Relaxed structures: Ti8C5

In Ti8C5, one Ti atom in 16 (3-fold site) was replaced by Al, Zn or Ga. All runs used one cell of 26 atoms, in which the atoms and the lattice relaxed.

Al substituting for Ti (3-fold site) in Ti8C5 (R-3m), 1 in 16, relaxed in r2SCAN:
{"group": "R3m", "cell": {"a": 6.114, "c": 29.603}, "sites": [["Al", "3a", 0, 0, 0.1236], ["C", "3a", 0, 0, 0.0002], ["C", "3a", 0, 0, 0.2501], ["C", "3a", 0, 0, 0.4993], ["C", "3a", 0, 0, 0.7498], ["C", "9b", 0.0009, 0.5004, 0.2498], ["C", "9b", 0.1685, 0.337, 0.0832], ["Ti", "3a", 0, 0, 0.3771], ["Ti", "3a", 0, 0, 0.622], ["Ti", "3a", 0, 0, 0.8779], ["Ti", "9b", 0.0084, 0.5042, 0.123], ["Ti", "9b", 0.0092, 0.5046, 0.6227], ["Ti", "9b", 0.1704, 0.3407, 0.2102], ["Ti", "9b", 0.1729, 0.3457, 0.7111]]}

Al substituting for Ti (3-fold site) in Ti8C5 (R-3m), 1 in 16, relaxed in PBEsol:
{"group": "R3m", "cell": {"a": 6.07, "c": 29.364}, "sites": [["Al", "3a", 0, 0, 0.8758], ["C", "3a", 0, 0, 0.2502], ["C", "3a", 0, 0, 0.5007], ["C", "3a", 0, 0, 0.7498], ["C", "3a", 0, 0, 0.9999], ["C", "9b", 0.0042, 0.5021, 0.2502], ["C", "9b", 0.167, 0.3341, 0.0835], ["Ti", "3a", 0, 0, 0.1223], ["Ti", "3a", 0, 0, 0.3777], ["Ti", "3a", 0, 0, 0.6232], ["Ti", "9b", 0.0071, 0.5036, 0.1232], ["Ti", "9b", 0.0121, 0.506, 0.6223], ["Ti", "9b", 0.1708, 0.3416, 0.2103], ["Ti", "9b", 0.1712, 0.3423, 0.7106]]}

Al substituting for Ti (3-fold site) in Ti8C5 (R-3m), 1 in 16, relaxed in HSE06:
{"group": "R3m", "cell": {"a": 6.078, "c": 29.469}, "sites": [["Al", "3a", 0, 0, 0.8762], ["C", "3a", 0, 0, 0.2502], ["C", "3a", 0, 0, 0.5008], ["C", "3a", 0, 0, 0.7497], ["C", "3a", 0, 0, 0.9999], ["C", "9b", 0.0045, 0.5022, 0.2501], ["C", "9b", 0.167, 0.334, 0.0836], ["Ti", "3a", 0, 0, 0.122], ["Ti", "3a", 0, 0, 0.3783], ["Ti", "3a", 0, 0, 0.6229], ["Ti", "9b", 0.0073, 0.5037, 0.123], ["Ti", "9b", 0.0127, 0.5063, 0.6222], ["Ti", "9b", 0.1709, 0.3419, 0.2104], ["Ti", "9b", 0.1714, 0.3429, 0.7108]]}

Zn substituting for Ti (3-fold site) in Ti8C5 (R-3m), 1 in 16, relaxed in r2SCAN:
{"group": "R3m", "cell": {"a": 6.12, "c": 29.591}, "sites": [["C", "3a", 0, 0, 0.0005], ["C", "3a", 0, 0, 0.2501], ["C", "3a", 0, 0, 0.4989], ["C", "3a", 0, 0, 0.75], ["C", "9b", 0.0012, 0.5006, 0.2497], ["C", "9b", 0.1712, 0.3424, 0.0822], ["Ti", "3a", 0, 0, 0.3761], ["Ti", "3a", 0, 0, 0.6221], ["Ti", "3a", 0, 0, 0.8779], ["Ti", "9b", 0.0089, 0.5045, 0.6225], ["Ti", "9b", 0.0093, 0.5046, 0.1228], ["Ti", "9b", 0.1703, 0.3407, 0.2101], ["Ti", "9b", 0.1734, 0.3468, 0.7114], ["Zn", "3a", 0, 0, 0.1281]]}

Zn substituting for Ti (3-fold site) in Ti8C5 (R-3m), 1 in 16, relaxed in PBEsol:
{"group": "R3m", "cell": {"a": 6.074, "c": 29.341}, "sites": [["C", "3a", 0, 0, 0.2501], ["C", "3a", 0, 0, 0.501], ["C", "3a", 0, 0, 0.7498], ["C", "3a", 0, 0, 0.9996], ["C", "9b", 0.0087, 0.5043, 0.251], ["C", "9b", 0.1673, 0.3345, 0.0836], ["Ti", "3a", 0, 0, 0.1222], ["Ti", "3a", 0, 0, 0.3776], ["Ti", "3a", 0, 0, 0.6241], ["Ti", "9b", 0.0069, 0.5035, 0.1233], ["Ti", "9b", 0.013, 0.5065, 0.622], ["Ti", "9b", 0.1709, 0.3419, 0.2104], ["Ti", "9b", 0.171, 0.3421, 0.7107], ["Zn", "3a", 0, 0, 0.8722]]}

Zn substituting for Ti (3-fold site) in Ti8C5 (R-3m), 1 in 16, relaxed in HSE06:
{"group": "R3m", "cell": {"a": 6.087, "c": 29.483}, "sites": [["C", "3a", 0, 0, 0.25], ["C", "3a", 0, 0, 0.5012], ["C", "3a", 0, 0, 0.7497], ["C", "3a", 0, 0, 0.9995], ["C", "9b", 0.0102, 0.5051, 0.2513], ["C", "9b", 0.1672, 0.3344, 0.0836], ["Ti", "3a", 0, 0, 0.122], ["Ti", "3a", 0, 0, 0.3782], ["Ti", "3a", 0, 0, 0.6239], ["Ti", "9b", 0.0075, 0.5038, 0.123], ["Ti", "9b", 0.0135, 0.5068, 0.6219], ["Ti", "9b", 0.1712, 0.3423, 0.711], ["Ti", "9b", 0.1715, 0.3429, 0.2107], ["Zn", "3a", 0, 0, 0.8715]]}

Ga substituting for Ti (3-fold site) in Ti8C5 (R-3m), 1 in 16, relaxed in r2SCAN:
{"group": "R3m", "cell": {"a": 6.118, "c": 29.594}, "sites": [["C", "3a", 0, 0, 0.2502], ["C", "3a", 0, 0, 0.501], ["C", "3a", 0, 0, 0.75], ["C", "3a", 0, 0, 0.9998], ["C", "9b", 0.007, 0.5035, 0.2509], ["C", "9b", 0.1672, 0.3344, 0.0836], ["Ga", "3a", 0, 0, 0.8714], ["Ti", "3a", 0, 0, 0.122], ["Ti", "3a", 0, 0, 0.3781], ["Ti", "3a", 0, 0, 0.6236], ["Ti", "9b", 0.0079, 0.504, 0.1232], ["Ti", "9b", 0.0131, 0.5065, 0.6221], ["Ti", "9b", 0.1711, 0.3423, 0.2106], ["Ti", "9b", 0.1712, 0.3425, 0.7108]]}

Ga substituting for Ti (3-fold site) in Ti8C5 (R-3m), 1 in 16, relaxed in PBEsol:
{"group": "R3m", "cell": {"a": 6.073, "c": 29.343}, "sites": [["C", "3a", 0, 0, 0.0002], ["C", "3a", 0, 0, 0.2501], ["C", "3a", 0, 0, 0.4991], ["C", "3a", 0, 0, 0.7499], ["C", "9b", 0.0009, 0.5005, 0.2497], ["C", "9b", 0.1703, 0.3406, 0.0824], ["Ga", "3a", 0, 0, 0.1289], ["Ti", "3a", 0, 0, 0.3761], ["Ti", "3a", 0, 0, 0.6222], ["Ti", "3a", 0, 0, 0.8777], ["Ti", "9b", 0.0087, 0.5044, 0.1228], ["Ti", "9b", 0.009, 0.5045, 0.6226], ["Ti", "9b", 0.1704, 0.3408, 0.21], ["Ti", "9b", 0.173, 0.346, 0.7112]]}

Ga substituting for Ti (3-fold site) in Ti8C5 (R-3m), 1 in 16, relaxed in HSE06:
{"group": "R3m", "cell": {"a": 6.083, "c": 29.466}, "sites": [["C", "3a", 0, 0, 0.0002], ["C", "3a", 0, 0, 0.2502], ["C", "3a", 0, 0, 0.499], ["C", "3a", 0, 0, 0.7498], ["C", "9b", 0.0008, 0.5004, 0.2497], ["C", "9b", 0.1706, 0.3411, 0.0824], ["Ga", "3a", 0, 0, 0.1285], ["Ti", "3a", 0, 0, 0.3765], ["Ti", "3a", 0, 0, 0.6216], ["Ti", "3a", 0, 0, 0.8781], ["Ti", "9b", 0.0091, 0.5045, 0.1227], ["Ti", "9b", 0.0095, 0.5048, 0.6224], ["Ti", "9b", 0.1706, 0.3413, 0.2102], ["Ti", "9b", 0.1733, 0.3465, 0.7113]]}
